Relaxed structures: BaNi2As2

Hydrostatic pressure was applied to BaNi2As2. The atoms and the lattice relaxed at each pressure.

BaNi2As2 (I4/mmm), at 1.5 GPa, relaxed in PBE (VASP):
{"group": "I4/mmm", "cell": {"a": 4.131, "c": 11.75}, "sites": [["As", "4e", 0, 0, 0.347], ["Ba", "2a", 0, 0, 0], ["Ni", "4d", 0, 0.5, 0.25]]}

BaNi2As2 (I4/mmm), at 3 GPa, relaxed in PBE (VASP):
{"group": "I4/mmm", "cell": {"a": 4.114, "c": 11.601}, "sites": [["As", "4e", 0, 0, 0.3483], ["Ba", "2a", 0, 0, 0], ["Ni", "4d", 0, 0.5, 0.25]]}

BaNi2As2 (I4/mmm), at 6 GPa, relaxed in PBE (VASP):
{"group": "I4/mmm", "cell": {"a": 4.097, "c": 11.26}, "sites": [["As", "4e", 0, 0, 0.3508], ["Ba", "2a", 0, 0, 0], ["Ni", "4d", 0, 0.5, 0.25]]}
